Computed properties of Sb6AlP4As3 (R3m)

This crystal was built from In6AlP4As3 (R3m; itself made from InP by substitution) by replacing In by Sb.

Method
PBEsol: plane-wave DFT (VASP), gave the structure
MACE-MPA-0: machine-learned potential, relaxed for itself

Computing times, on virtual CPUs of a shared server
Method | k-points | One run
PBEsol (VASP) | 9×9×9 | 3 min on 8 CPUs
LAK (VASP) | 9×9×9 | 34 min on 12 CPUs
MACE-MPA-0 | n/a | under 1 s on 1 CPU
One run is the wall time to compute the 14-atom cell from scratch, at fixed geometry with those k-points, plus any analysis of its bands, orbitals and charges, which differs between methods.

An atom moved by 0.9 Å as the cell relaxed, so its bonds may not be those that it was built with. The cell's proportions changed by 55% as it relaxed. A machine-learned potential finds that this structure, once disturbed, distorts and gains at least 25 meV per atom. The density of states is a broadened average over interpolated bands, and can be 20% or more from the value at the Fermi level itself. The formation energy's elemental references include orthorhombic P.

Structure
The crystal is trigonal, R3m (No. 160, hexagonal axes), with a = 3.798 Å, c = 101.321 Å. Its sites are Al 3a (0, 0, 0.7149); P 3a (0, 0, 0.2531), 3a (0, 0, 0.1004), 3a (0, 0, 0.3885), 3a (0, 0, 0.6909); As 3a (0, 0, 0.9736), 3a (0, 0, 0.5336), 3a (0, 0, 0.8150); Sb 3a (0, 0, 0.0106), 3a (0, 0, 0.2919), 3a (0, 0, 0.5725), 3a (0, 0, 0.8519), 3a (0, 0, 0.1333), 3a (0, 0, 0.4199).

Properties
Method | Formation energy (eV/atom) | Volume per atom (Å³) | Density of states within 0.4 eV of E_F (states/eV per atom)
PBEsol | 0.123 | 30.13 | 0.18
MACE-MPA-0 | 0.033 | 32.22 | n/a

It has no band gap in PBEsol, and the states at the Fermi level are mainly P p and Sb p.

Stability
At 0 K, MACE-MPA-0 finds a vibration that is very soft or unstable. In PBEsol it is unstable against its elements.